Relaxed structures: Hf3ZrS5Te3

In Hf3ZrS5Te3, one Te atom in 12 (site 3 of 3) was replaced by Br, Sb or Bi. All runs used one cell of 48 atoms, in which the atoms and the lattice relaxed.

Hf3ZrS5Te3 (P3m1), relaxed in HSE06+D3(BJ):
{"group": "P3m1", "cell": {"a": 3.703, "c": 24.018}, "sites": [["Hf", "1a", 0, 0, 0.2647], ["Hf", "1a", 0, 0, 0.4945], ["Hf", "1a", 0, 0, 0.7539], ["S", "1b", "1/3", "2/3", 0.0662], ["S", "1b", "1/3", "2/3", 0.3199], ["S", "1b", "1/3", "2/3", 0.5528], ["S", "1b", "1/3", "2/3", 0.8094], ["S", "1c", "2/3", "1/3", 0.4365], ["Te", "1c", "2/3", "1/3", 0.186], ["Te", "1c", "2/3", "1/3", 0.6754], ["Te", "1c", "2/3", "1/3", 0.9306], ["Zr", "1a", 0, 0, 0.0102]]}

Br substituting for Te (site 3 of 3) in Hf3ZrS5Te3 (P3m1), 1 in 12, relaxed in r2SCAN+D3(BJ):
{"group": "P3m1", "cell": {"a": 7.485, "c": 25.01}, "sites": [["Br", "1a", 0, 0, 0.0597], ["Hf", "1c", "2/3", "1/3", 0.2462], ["Hf", "1c", "2/3", "1/3", 0.5062], ["Hf", "1c", "2/3", "1/3", 0.7343], ["Hf", "3d", 0.1666, 0.3333, 0.7344], ["Hf", "3d", 0.1666, 0.3333, 0.2464], ["Hf", "3d", "1/6", "1/3", 0.5062], ["S", "1a", 0, 0, 0.5616], ["S", "1b", "1/3", "2/3", 0.1937], ["S", "1b", "1/3", "2/3", 0.4506], ["S", "1b", "1/3", "2/3", 0.6821], ["S", "1b", "1/3", "2/3", 0.9355], ["S", "3d", 0, 0.5, 0.5616], ["S", "3d", 0.3306, 0.1653, 0.9369], ["S", "3d", 0.333, 0.1665, 0.1935], ["S", "3d", 0.3333, 0.1667, 0.682], ["S", "3d", 0.3333, 0.1667, 0.4506], ["Te", "1a", 0, 0, 0.3221], ["Te", "1a", 0, 0, 0.8102], ["Te", "3d", 0.0013, 0.5006, 0.0679], ["Te", "3d", 0.5001, 0.0001, 0.8102], ["Te", "3d", 0.5001, 0.0002, 0.322], ["Zr", "1c", "2/3", "1/3", 0.9908], ["Zr", "3d", 0.1694, 0.3389, 0.9907]]}

Br substituting for Te (site 3 of 3) in Hf3ZrS5Te3 (P3m1), 1 in 12, relaxed in rVV10:
{"group": "P3m1", "cell": {"a": 7.561, "c": 24.969}, "sites": [["Br", "1a", 0, 0, 0.0611], ["Hf", "1c", "2/3", "1/3", 0.2463], ["Hf", "1c", "2/3", "1/3", 0.5063], ["Hf", "1c", "2/3", "1/3", 0.7334], ["Hf", "3d", 0.1666, 0.3332, 0.2463], ["Hf", "3d", 0.1666, 0.3332, 0.7335], ["Hf", "3d", 0.1667, 0.3333, 0.5063], ["S", "1a", 0, 0, 0.5625], ["S", "1b", "1/3", "2/3", 0.193], ["S", "1b", "1/3", "2/3", 0.4497], ["S", "1b", "1/3", "2/3", 0.6806], ["S", "1b", "1/3", "2/3", 0.9347], ["S", "3d", 0, 0.5, 0.5625], ["S", "3d", 0.3305, 0.1653, 0.9362], ["S", "3d", 0.333, 0.1665, 0.1927], ["S", "3d", 0.3333, 0.1667, 0.6806], ["S", "3d", 0.3333, 0.1667, 0.4497], ["Te", "1a", 0, 0, 0.3237], ["Te", "1a", 0, 0, 0.8111], ["Te", "3d", 0.0011, 0.5006, 0.0693], ["Te", "3d", 0.5001, 0.0001, 0.3236], ["Te", "3d", 0.5001, 0.0002, 0.811], ["Zr", "1c", "2/3", "1/3", 0.9905], ["Zr", "3d", 0.1696, 0.3392, 0.9906]]}

Br substituting for Te (site 3 of 3) in Hf3ZrS5Te3 (P3m1), 1 in 12, relaxed in HSE06+D3(BJ):
{"group": "P3m1", "cell": {"a": 7.384, "c": 24.049}, "sites": [["Br", "1a", 0, 0, 0.0625], ["Hf", "1c", "2/3", "1/3", 0.2459], ["Hf", "1c", "2/3", "1/3", 0.5055], ["Hf", "1c", "2/3", "1/3", 0.7354], ["Hf", "3d", 0.1666, 0.3332, 0.246], ["Hf", "3d", 0.1666, 0.3332, 0.7355], ["Hf", "3d", "1/6", 0.3333, 0.5055], ["S", "1a", 0, 0, 0.5636], ["S", "1b", "1/3", "2/3", 0.1902], ["S", "1b", "1/3", "2/3", 0.4469], ["S", "1b", "1/3", "2/3", 0.6801], ["S", "1b", "1/3", "2/3", 0.9332], ["S", "3d", 0, 0.5, 0.5636], ["S", "3d", 0.3302, 0.1651, 0.9344], ["S", "3d", 0.3329, 0.1665, 0.1899], ["S", "3d", 0.3333, 0.1667, 0.6801], ["S", "3d", 0.3334, 0.1667, 0.447], ["Te", "1a", 0, 0, 0.3246], ["Te", "1a", 0, 0, 0.8144], ["Te", "3d", 0.0012, 0.5006, 0.0706], ["Te", "3d", 0.5001, 0.0002, 0.3245], ["Te", "3d", 0.5001, 0.0002, 0.8143], ["Zr", "1c", "2/3", "1/3", 0.991], ["Zr", "3d", 0.1692, 0.3383, 0.991]]}

Sb substituting for Te (site 3 of 3) in Hf3ZrS5Te3 (P3m1), 1 in 12, relaxed in r2SCAN+D3(BJ):
{"group": "P3m1", "cell": {"a": 7.486, "c": 25.101}, "sites": [["Hf", "1c", "2/3", "1/3", 0.2467], ["Hf", "1c", "2/3", "1/3", 0.5064], ["Hf", "1c", "2/3", "1/3", 0.7339], ["Hf", "3d", 0.1667, 0.3333, 0.5064], ["Hf", "3d", 0.1667, 0.3334, 0.247], ["Hf", "3d", 0.1667, 0.3334, 0.7339], ["S", "1a", 0, 0, 0.5616], ["S", "1b", "1/3", "2/3", 0.1948], ["S", "1b", "1/3", "2/3", 0.4511], ["S", "1b", "1/3", "2/3", 0.6818], ["S", "1b", "1/3", "2/3", 0.9358], ["S", "3d", 0.3329, 0.1664, 0.1948], ["S", "3d", 0.3333, 0.1666, 0.6818], ["S", "3d", 0.3333, 0.1667, 0.4511], ["S", "3d", 0.3353, 0.1677, 0.9355], ["S", "3d", 0.5, 0, 0.5616], ["Sb", "1a", 0, 0, 0.0693], ["Te", "1a", 0, 0, 0.3226], ["Te", "1a", 0, 0, 0.8095], ["Te", "3d", 0.5, 0, 0.8095], ["Te", "3d", 0.5001, 0.0002, 0.3225], ["Te", "3d", 0.5004, 0.0007, 0.0665], ["Zr", "1c", "2/3", "1/3", 0.9891], ["Zr", "3d", 0.166, 0.3319, 0.9884]]}

Sb substituting for Te (site 3 of 3) in Hf3ZrS5Te3 (P3m1), 1 in 12, relaxed in rVV10:
{"group": "P3m1", "cell": {"a": 7.558, "c": 25.077}, "sites": [["Hf", "1c", "2/3", "1/3", 0.2471], ["Hf", "1c", "2/3", "1/3", 0.5066], ["Hf", "1c", "2/3", "1/3", 0.7328], ["Hf", "3d", 0.1667, 0.3333, 0.5066], ["Hf", "3d", 0.1667, 0.3334, 0.7329], ["Hf", "3d", 0.1667, 0.3334, 0.2474], ["S", "1a", 0, 0, 0.5626], ["S", "1b", "1/3", "2/3", 0.1944], ["S", "1b", "1/3", "2/3", 0.4503], ["S", "1b", "1/3", "2/3", 0.6802], ["S", "1b", "1/3", "2/3", 0.9346], ["S", "3d", 0, 0.5, 0.5626], ["S", "3d", 0.3328, 0.1664, 0.1944], ["S", "3d", 0.3333, 0.1666, 0.6802], ["S", "3d", 0.3333, 0.1667, 0.4503], ["S", "3d", 0.3352, 0.1676, 0.9346], ["Sb", "1a", 0, 0, 0.0711], ["Te", "1a", 0, 0, 0.3246], ["Te", "1a", 0, 0, 0.8101], ["Te", "3d", 0.5, 0, 0.8101], ["Te", "3d", 0.5001, 0.0003, 0.3245], ["Te", "3d", 0.5003, 0.0005, 0.0677], ["Zr", "1c", "2/3", "1/3", 0.9886], ["Zr", "3d", 0.1661, 0.3323, 0.9879]]}

Sb substituting for Te (site 3 of 3) in Hf3ZrS5Te3 (P3m1), 1 in 12, relaxed in HSE06+D3(BJ):
{"group": "P3m1", "cell": {"a": 7.383, "c": 24.115}, "sites": [["Hf", "1c", "2/3", "1/3", 0.2458], ["Hf", "1c", "2/3", "1/3", 0.5057], ["Hf", "1c", "2/3", "1/3", 0.7351], ["Hf", "3d", 0.1667, 0.3333, 0.5057], ["Hf", "3d", 0.1667, 0.3334, 0.7351], ["Hf", "3d", 0.1667, 0.3334, 0.2464], ["S", "1a", 0, 0, 0.5637], ["S", "1b", "1/3", "2/3", 0.191], ["S", "1b", "1/3", "2/3", 0.4474], ["S", "1b", "1/3", "2/3", 0.6799], ["S", "1b", "1/3", "2/3", 0.9334], ["S", "3d", 0, 0.5, 0.5637], ["S", "3d", 0.3323, 0.1661, 0.1909], ["S", "3d", 0.3333, 0.1666, 0.6799], ["S", "3d", 0.3333, 0.1667, 0.4474], ["S", "3d", 0.3356, 0.1678, 0.9331], ["Sb", "1a", 0, 0, 0.0723], ["Te", "1a", 0, 0, 0.325], ["Te", "1a", 0, 0, 0.8138], ["Te", "3d", 0, 0.5, 0.8138], ["Te", "3d", 0.5003, 0.0005, 0.3249], ["Te", "3d", 0.5003, 0.0006, 0.0694], ["Zr", "1c", "2/3", "1/3", 0.9894], ["Zr", "3d", 0.166, 0.332, 0.9887]]}

Bi substituting for Te (site 3 of 3) in Hf3ZrS5Te3 (P3m1), 1 in 12, relaxed in r2SCAN+D3(BJ):
{"group": "P3m1", "cell": {"a": 7.481, "c": 25.167}, "sites": [["Bi", "1a", 0, 0, 0.0734], ["Hf", "1c", "2/3", "1/3", 0.2479], ["Hf", "1c", "2/3", "1/3", 0.5066], ["Hf", "1c", "2/3", "1/3", 0.7334], ["Hf", "3d", 0.1667, 0.3333, 0.5066], ["Hf", "3d", 0.1667, 0.3334, 0.7334], ["Hf", "3d", 0.1668, 0.3336, 0.2482], ["S", "1a", 0, 0, 0.5617], ["S", "1b", "1/3", "2/3", 0.1958], ["S", "1b", "1/3", "2/3", 0.4514], ["S", "1b", "1/3", "2/3", 0.6814], ["S", "1b", "1/3", "2/3", 0.9339], ["S", "3d", 0, 0.5, 0.5617], ["S", "3d", 0.333, 0.1665, 0.1958], ["S", "3d", 0.3333, 0.1666, 0.6814], ["S", "3d", 0.3333, 0.1667, 0.4514], ["S", "3d", 0.3344, 0.1672, 0.9349], ["Te", "1a", 0, 0, 0.3235], ["Te", "1a", 0, 0, 0.8089], ["Te", "3d", 0.5001, 0.0001, 0.8088], ["Te", "3d", 0.5001, 0.0003, 0.3235], ["Te", "3d", 0.5004, 0.0009, 0.0655], ["Zr", "1c", "2/3", "1/3", 0.9882], ["Zr", "3d", 0.1675, 0.3349, 0.9869]]}

Bi substituting for Te (site 3 of 3) in Hf3ZrS5Te3 (P3m1), 1 in 12, relaxed in rVV10:
{"group": "P3m1", "cell": {"a": 7.552, "c": 25.155}, "sites": [["Bi", "1a", 0, 0, 0.0755], ["Hf", "1c", "2/3", "1/3", 0.2481], ["Hf", "1c", "2/3", "1/3", 0.5067], ["Hf", "1c", "2/3", "1/3", 0.7323], ["Hf", "3d", 0.1667, 0.3333, 0.5067], ["Hf", "3d", 0.1667, 0.3334, 0.7324], ["Hf", "3d", 0.1669, 0.3337, 0.2485], ["S", "1a", 0, 0, 0.5626], ["S", "1b", "1/3", "2/3", 0.1952], ["S", "1b", "1/3", "2/3", 0.4505], ["S", "1b", "1/3", "2/3", 0.6798], ["S", "1b", "1/3", "2/3", 0.9325], ["S", "3d", 0, 0.5, 0.5626], ["S", "3d", 0.3328, 0.1664, 0.1953], ["S", "3d", 0.3332, 0.1666, 0.6798], ["S", "3d", 0.3333, 0.1667, 0.4505], ["S", "3d", 0.3343, 0.1671, 0.934], ["Te", "1a", 0, 0, 0.3253], ["Te", "1a", 0, 0, 0.8095], ["Te", "3d", 0.5001, 0.0002, 0.8095], ["Te", "3d", 0.5002, 0.0004, 0.3253], ["Te", "3d", 0.5004, 0.0007, 0.0669], ["Zr", "1c", "2/3", "1/3", 0.9879], ["Zr", "3d", 0.1678, 0.3355, 0.9865]]}

Bi substituting for Te (site 3 of 3) in Hf3ZrS5Te3 (P3m1), 1 in 12, relaxed in HSE06+D3(BJ):
{"group": "P3m1", "cell": {"a": 7.376, "c": 24.197}, "sites": [["Bi", "1a", 0, 0, 0.0763], ["Hf", "1c", "2/3", "1/3", 0.2472], ["Hf", "1c", "2/3", "1/3", 0.5059], ["Hf", "1c", "2/3", "1/3", 0.7345], ["Hf", "3d", 0.1667, 0.3333, 0.5059], ["Hf", "3d", 0.1667, 0.3334, 0.7346], ["Hf", "3d", 0.1669, 0.3338, 0.2476], ["S", "1a", 0, 0, 0.5637], ["S", "1b", "1/3", "2/3", 0.1919], ["S", "1b", "1/3", "2/3", 0.4477], ["S", "1b", "1/3", "2/3", 0.6795], ["S", "1b", "1/3", "2/3", 0.9314], ["S", "3d", 0, 0.5, 0.5638], ["S", "3d", 0.3327, 0.1664, 0.192], ["S", "3d", 0.3332, 0.1666, 0.6795], ["S", "3d", 0.3334, 0.1667, 0.4477], ["S", "3d", 0.3349, 0.1675, 0.9325], ["Te", "1a", 0, 0, 0.3258], ["Te", "1a", 0, 0, 0.8131], ["Te", "3d", 0.5001, 0.0002, 0.8131], ["Te", "3d", 0.5002, 0.0005, 0.3258], ["Te", "3d", 0.5003, 0.0006, 0.0685], ["Zr", "1c", "2/3", "1/3", 0.9886], ["Zr", "3d", 0.1675, 0.3351, 0.9872]]}
